Magnetic moments of Li2FeGaF7 (Imma)

The starting structure is that of Na2NiGaF7 (Imma), with Ni replaced by Fe, and Na replaced by Li.

Method
VASP relaxed the atoms and the lattice in PBE+U, with PBE PAW potentials (Li_sv, F, Fe_pv, Ga_d), a 520 eV cutoff, Gaussian smearing of 0.05 eV, U = 5.3 eV on Fe d and 4×4×4 k-points along the computed cell's own vectors. r2SCAN was run once at that geometry, with no U, from the same starting spins. The spins are collinear and spin–orbit coupling is left out, so no moment has an orbital part. An atom's moment is the part within a sphere round it, so the atoms' moments needn't add up to the cell's. In a test, such moments on V to Ni lay typically 0.2 to 0.4 μB from measured ordered moments. In a test, a search of spin orders like the one below ended with antiparallel spins for three in four known antiferromagnets, and with parallel ones for seven in eight ferromagnets.

Computing times, on virtual CPUs of a shared Intel Xeon server
Method | k-points | Work | Runs | Total CPU time
PBE+U (VASP) | 4×4×4 | 1 cell of 22 atoms, relaxed | 5 | 6.6 h
r2SCAN (VASP) | 4×4×4 | 1 cell of 22 atoms, fixed geometry | 1 | 2.7 h
A total includes any relaxation, mostly from another method's geometry, and further runs for band edges, spin states, other properties or references, whose cells and meshes can differ.

A machine-learned potential finds that the relaxed structure, once disturbed, distorts and gains about 64 meV per atom or more. The PBE+U formation energy is against the pure elements, each relaxed by the same method but with no U on Fe. It includes the fitted corrections of Wang et al. (2021) that the Materials Project uses: −0.462 eV for each F and −2.256 eV for each Fe. In a test on known compounds, such values lay typically 0.05 eV per atom from measured enthalpies, and over 0.18 in one case of ten. It doesn't show whether the crystal is stable against other compounds.

Structure
The crystal is orthorhombic (Imma). Its 22-atom cell in extended XYZ format, in Å:
22
Lattice="-3.701 5.2323 3.5225 3.701 -5.2323 3.5225 3.701 5.2323 -3.5225" pbc="T T T"
Li -1.85 2.616 1.761
Li 0 0 0
Li 1.85 2.616 1.761
Li 0 5.232 0
F 3.701 -2.616 2.529
F 0 4.68 1.688
F 2.278 1.3 -0.163
F 1.423 1.3 3.685
F 0 0.552 1.688
F 1.423 -1.3 3.36
F 5.124 1.3 -0.163
F 2.278 6.532 0.163
F 0 7.848 0.994
F -1.423 3.933 3.685
F 3.701 0.552 1.834
F 1.423 3.933 3.685
F 2.278 3.933 -0.163
F 3.701 4.68 1.834
Fe 1.85 2.616 -1.761
Fe 1.85 -2.616 1.761
Ga 3.701 0 0
Ga 0 0 3.523

Spin moments in μB, in the same order of atoms:
PBE+U: 0.00 0.00 0.00 0.00 0.00 0.00 0.02 0.02 0.00 −0.02 −0.02 −0.02 0.00 −0.02 0.00 0.02 0.02 0.00 3.78 −3.78 0.00 0.00
r2SCAN: 0.00 0.00 0.00 0.00 0.00 0.00 0.02 0.02 0.00 −0.02 −0.02 −0.02 0.00 −0.02 0.00 0.02 0.02 0.00 3.69 −3.69 0.00 0.00

Results
Net spin moment of the 22-atom cell: PBE+U gives 0.00 μB, r2SCAN gives 0.00 μB
Formation energy: PBE+U gives −2.873 eV/atom
Volume: PBE+U gives 12.40 Å³ per atom

In PBE+U the state given has antiparallel spins that cancel, and a gap at the computed k-points. Its spins started with sizes of 5 μB on Fe. The crystal was first relaxed from a start with parallel spins, and one other pattern of signs was then tried at that geometry. That lay 8 meV per atom of Fe below the first state, so it was relaxed in its turn and is the one given. The first had parallel spins, with a net moment of 8.00 μB for this cell. So small a difference leaves the true order open. The relaxation kept the symmetry of the atoms and their starting spins. Any distortions of under 0.02 Å were then averaged out.